Relaxed structures: Ag3Cu2Al2

In Ag3Cu2Al2, one Cu atom in 8 (next to 6 Ag and 6 Cu) was replaced by Fe, Ni or Rh. All runs used one cell of 28 atoms, in which the atoms and the lattice relaxed.

Fe substituting for Cu (next to 6 Ag and 6 Cu) in Ag3Cu2Al2 (R3m), 1 in 8, spin-polarized, relaxed in r2SCAN:
{"group": "R3m", "cell": {"a": 5.672, "c": 45.905}, "sites": [["Ag", "3a", 0, 0, 0.2873], ["Ag", "3a", 0, 0, 0.7148], ["Ag", "3a", 0, 0, 0.8548], ["Ag", "9b", 0, 0.5, 0.8547], ["Ag", "9b", 0.001, 0.5005, 0.2867], ["Ag", "9b", 0.1671, 0.3343, 0.0486], ["Al", "3a", 0, 0, 0.4313], ["Al", "3a", 0, 0, 0.5707], ["Al", "9b", 0.0009, 0.5004, 0.4312], ["Al", "9b", 0.1671, 0.3343, 0.9043], ["Cu", "3a", 0, 0, 0.1401], ["Cu", "9b", 0.0003, 0.5001, 0.1402], ["Cu", "9b", 0.1667, 0.3335, 0.3343], ["Fe", "3a", 0, 0, 0.0009]]}

Fe substituting for Cu (next to 6 Ag and 6 Cu) in Ag3Cu2Al2 (R3m), 1 in 8, spin-polarized, relaxed in PBEsol:
{"group": "R3m", "cell": {"a": 5.64, "c": 45.489}, "sites": [["Ag", "3a", 0, 0, 0.1449], ["Ag", "3a", 0, 0, 0.2852], ["Ag", "3a", 0, 0, 0.7128], ["Ag", "9b", 0.0005, 0.5002, 0.2849], ["Ag", "9b", 0.1667, 0.3334, 0.4785], ["Ag", "9b", 0.1669, 0.3338, 0.0465], ["Al", "3a", 0, 0, 0.4293], ["Al", "3a", 0, 0, 0.5688], ["Al", "9b", 0.001, 0.5005, 0.429], ["Al", "9b", 0.1672, 0.3343, 0.9024], ["Cu", "3a", 0, 0, 0.8598], ["Cu", "9b", 0.0004, 0.5002, 0.9991], ["Cu", "9b", 0.0005, 0.5002, 0.8596], ["Fe", "3a", 0, 0, 0.9991]]}

Ni substituting for Cu (next to 6 Ag and 6 Cu) in Ag3Cu2Al2 (R3m), 1 in 8, relaxed in r2SCAN:
{"group": "R3m", "cell": {"a": 5.655, "c": 45.83}, "sites": [["Ag", "3a", 0, 0, 0.2873], ["Ag", "3a", 0, 0, 0.7148], ["Ag", "3a", 0, 0, 0.8544], ["Ag", "9b", 0.0013, 0.5007, 0.7146], ["Ag", "9b", 0.1668, 0.3335, 0.1882], ["Ag", "9b", 0.1672, 0.3345, 0.6208], ["Al", "3a", 0, 0, 0.4305], ["Al", "3a", 0, 0, 0.5715], ["Al", "9b", 0.0001, 0.5001, 0.5711], ["Al", "9b", 0.0003, 0.5001, 0.431], ["Cu", "3a", 0, 0, 0.1401], ["Cu", "9b", 0.0001, 0.5, 0.001], ["Cu", "9b", 0.0031, 0.5015, 0.14], ["Ni", "3a", 0, 0, 0.001]]}

Ni substituting for Cu (next to 6 Ag and 6 Cu) in Ag3Cu2Al2 (R3m), 1 in 8, relaxed in PBEsol:
{"group": "R3m", "cell": {"a": 5.633, "c": 45.367}, "sites": [["Ag", "3a", 0, 0, 0.1453], ["Ag", "3a", 0, 0, 0.2852], ["Ag", "3a", 0, 0, 0.7129], ["Ag", "9b", 0.0002, 0.5001, 0.1449], ["Ag", "9b", 0.0011, 0.5006, 0.7127], ["Ag", "9b", 0.1673, 0.3346, 0.6188], ["Al", "3a", 0, 0, 0.4285], ["Al", "3a", 0, 0, 0.5696], ["Al", "9b", 0.1667, 0.3335, 0.7622], ["Al", "9b", 0.1668, 0.3336, 0.9025], ["Cu", "3a", 0, 0, 0.8597], ["Cu", "9b", 0, 0.5, 0.9991], ["Cu", "9b", 0.1681, 0.3362, 0.1931], ["Ni", "3a", 0, 0, 0.9991]]}

Rh substituting for Cu (next to 6 Ag and 6 Cu) in Ag3Cu2Al2 (R3m), 1 in 8, relaxed in r2SCAN:
{"group": "R3m", "cell": {"a": 5.654, "c": 46.129}, "sites": [["Ag", "3a", 0, 0, 0.2876], ["Ag", "3a", 0, 0, 0.7148], ["Ag", "3a", 0, 0, 0.8542], ["Ag", "9b", 0.0009, 0.5004, 0.2862], ["Ag", "9b", 0.1668, 0.3337, 0.1881], ["Ag", "9b", 0.1669, 0.3338, 0.0492], ["Al", "3a", 0, 0, 0.4309], ["Al", "3a", 0, 0, 0.5709], ["Al", "9b", 0.0013, 0.5007, 0.4315], ["Al", "9b", 0.1671, 0.3342, 0.904], ["Cu", "3a", 0, 0, 0.1403], ["Cu", "9b", 0.0051, 0.5025, 0.1402], ["Cu", "9b", 0.1672, 0.3344, 0.3344], ["Rh", "3a", 0, 0, 0.0009]]}

Rh substituting for Cu (next to 6 Ag and 6 Cu) in Ag3Cu2Al2 (R3m), 1 in 8, relaxed in PBEsol:
{"group": "R3m", "cell": {"a": 5.631, "c": 45.656}, "sites": [["Ag", "3a", 0, 0, 0.1456], ["Ag", "3a", 0, 0, 0.2853], ["Ag", "3a", 0, 0, 0.7126], ["Ag", "9b", 0.0003, 0.5002, 0.1451], ["Ag", "9b", 0.0006, 0.5003, 0.2842], ["Ag", "9b", 0.1672, 0.3343, 0.0472], ["Al", "3a", 0, 0, 0.4291], ["Al", "3a", 0, 0, 0.5692], ["Al", "9b", 0.0008, 0.5004, 0.4293], ["Al", "9b", 0.1673, 0.3346, 0.902], ["Cu", "3a", 0, 0, 0.8596], ["Cu", "9b", 0.0006, 0.5003, 0.9991], ["Cu", "9b", 0.1689, 0.3378, 0.193], ["Rh", "3a", 0, 0, 0.9991]]}
